Computed properties of NbSCl2 (C2)

NbSCl2 was modelled from NbOBr2 (C2) by replacing O by S, then replacing Br by Cl.

Method
HSE06+D3: hybrid DFT (VASP), gave the structure
r2SCAN+D3(BJ): meta-GGA DFT (VASP), relaxed for itself
PET-OMAD-S+D3(BJ): machine-learned potential, relaxed for itself
TASK: meta-GGA DFT (VASP), at the HSE06+D3 geometry

Computing times, on virtual CPUs of a shared Intel Xeon server
Method | k-points | One run
HSE06+D3 (VASP) | 4×3×4 | 11 min on 16 CPUs
r2SCAN+D3(BJ) (VASP) | 6×4×6 | 4.7 min on 1 CPU
TASK (VASP) | 6×4×6 | 4.2 min on 1 CPU
PBE0 (VASP) | 3×2×3 | 2.3 min on 6 CPUs
PET-OMAD-S+D3(BJ) | n/a | under 1 s on 1 CPU
One run is the wall time to compute the 8-atom cell from scratch, at fixed geometry with those k-points, plus any analysis of its bands, orbitals and charges, which differs between methods. Semilocal runs correct the energies, forces and stresses of HSE06+D3 (VASP) for a coarse k-mesh, and a single run's time leaves them out.

The formation energy's elemental references include the S8 molecule. HSE06+D3 (VASP): In tests on layered crystals, this functional mostly had a layer's own lattice within 1%, but put the layers 2 to 3% too far apart. TASK is a meta-GGA for band gaps, whose exchange depends strongly on the kinetic energy density, with LDA correlation. The HSE06+D3 k-mesh is coarse, which can put its gap about 0.05 eV off.

Properties
Property | Method and value
Band gap (eV) | HSE06+D3 gives 1.78, r2SCAN+D3(BJ) gives 1.01, TASK gives 1.31
Formation energy (eV/atom) | r2SCAN+D3(BJ) gives −1.323, PET-OMAD-S+D3(BJ) gives −1.158
Volume per atom (Å³) | HSE06+D3 gives 23.84, r2SCAN+D3(BJ) gives 23.19, PET-OMAD-S+D3(BJ) gives 21.35
Bulk modulus (GPa) | PET-OMAD-S+D3(BJ) gives 35

In HSE06+D3 the valence edge is mainly Nb d. PBE0 typically makes a semiconductor's gap 0.5 eV too wide. The hybrid PBE0 in the program VASP disagrees on the band gap, giving 2.51 eV.

Stability
At 0 K, PET-OMAD-S+D3(BJ) finds no imaginary vibration in a supercell of 64 atoms.

Structure
The crystal is monoclinic, C2 (No. 5), with a = 12.025 Å, b = 4.958 Å, c = 6.684 Å, β = 106.8°. Its sites are S 4c (0.4994, 0.041, 0.254); Cl 4c (0.1417, 0.055, 0.074), 4c (0.1639, 0.042, 0.585); Nb 4c (0.4999, 0.472, 0.280). Nb has 4 Cl at 2.42 to 2.52 and 1 S at 2.14 Å.